Orthorhombic Sr2HfSe4 from first principles

This crystal was derived from Sr2HfS4 (Pbam) by replacing S by Se.

How was it computed?
Structure relaxed by r2SCAN in our DFT code. Also run on that structure: the hybrid HSE06 (VASP).

Computing times, on virtual CPUs of a shared AMD EPYC server
Method | k-points | One run
r2SCAN (our DFT code) | 4×2×7 | 89 s on 2 CPUs
TASK (VASP) | 4×2×7 | not given
HSE06 (VASP) | 2×1×4 | not given
DD-RSH-CAM (VASP) | 2×1×4 | not given
One run is the wall time to compute the 14-atom cell from scratch, at fixed geometry with those k-points, plus any analysis of its bands, orbitals and charges, which differs between methods. One run of DD-RSH-CAM (VASP) leaves out the run for its permittivity.

For the thermal conductivity, force constants were fitted to randomly displaced supercells, with k-meshes of their own, for the phonons' Boltzmann equation with three-phonon, four-phonon and isotope scattering. The crystal is perfect, ordered and at its 0 K volume, and conduction and scattering by electrons are left out. With r2SCAN or PBEsol, half of about 90 measured crystals came within a fifth and nine in ten within a factor of 2, not counting the softest and most anharmonic, for which no value is given. Heat that tunnels between modes is added, by Wigner's formula. Where vibrations are sensitive to thermal motion, as here, PBEsol has typically come out a sixth too low.

Where are the atoms?
The crystal is orthorhombic (Pbam). Its primitive cell in POSCAR format:
Sr2HfSe4
1.0
7.6667 0 0
0 12.4551 0
0 0 4.1577
Se Sr Hf
8 4 2
Direct
0.2229 0.0501 0
0.7771 0.9499 0
0.7229 0.4499 0
0.2771 0.5501 0
0.1205 0.802 0.5
0.8795 0.198 0.5
0.6205 0.698 0.5
0.3795 0.302 0.5
0.0928 0.3188 0
0.9072 0.6812 0
0.5928 0.1812 0
0.4072 0.8188 0
0 0 0.5
0.5 0.5 0.5

What does the calculation predict?
Method | Band gap (eV) | Formation energy (eV/atom) | Volume per atom (Å³) | Mean lattice thermal conductivity at 300 K (W/(m K))
r2SCAN | 1.42 | −1.987 | 28.36 | 1.45
HSE06 | 1.87 | n/a | n/a | n/a

In r2SCAN the gap is direct; the valence edge is mainly Se p; the conduction edge is mainly Hf d. PBEsol in our DFT code disagrees on the band gap, giving 0.87 eV.

What is known of its stability?
At 0 K, r2SCAN finds no imaginary vibration at the zone centre, though PBEsol in our DFT code finds a vibration that is very soft or unstable.